Relaxed structures: AlBNP

A uniaxial stress strained AlBNP along [11-20]. Positive strain is tensile. Indices refer to the conventional cell of the ordered crystal (P-6m2). The atoms and the rest of the lattice relaxed, so that the only stress is the imposed one.

AlBNP (P-6m2), +1% uniaxial strain along [11-20], relaxed in PBE+D3(BJ):
{"group": "Amm2", "cell": {"a": 6.521, "b": 3.189, "c": 5.449}, "sites": [["Al", "2b", 0.5, 0, 0.001], ["B", "2a", 0, 0, 0.9992], ["N", "2b", 0.5, 0, 0.6659], ["P", "2a", 0, 0, 0.3339]]}

AlBNP (P-6m2), +2% uniaxial strain along [11-20], relaxed in PBE+D3(BJ):
{"group": "Amm2", "cell": {"a": 6.519, "b": 3.221, "c": 5.429}, "sites": [["Al", "2b", 0.5, 0, 0.0038], ["B", "2a", 0, 0, 0.9967], ["N", "2b", 0.5, 0, 0.6669], ["P", "2a", 0, 0, 0.3326]]}

AlBNP (P-6m2), +3% uniaxial strain along [11-20], relaxed in PBE+D3(BJ):
{"group": "Amm2", "cell": {"a": 6.511, "b": 3.253, "c": 5.41}, "sites": [["Al", "2b", 0.5, 0, 0.0058], ["B", "2a", 0, 0, 0.995], ["N", "2b", 0.5, 0, 0.6671], ["P", "2a", 0, 0, 0.3321]]}

AlBNP (P-6m2), +3% uniaxial strain along [11-20], other dimensions held, relaxed in PBE+D3(BJ):
{"group": "Amm2", "cell": {"a": 6.524, "b": 3.253, "c": 5.469}, "sites": [["Al", "2b", 0.5, 0, 0.0043], ["B", "2a", 0, 0, 0.9962], ["N", "2b", 0.5, 0, 0.6672], ["P", "2a", 0, 0, 0.3322]]}
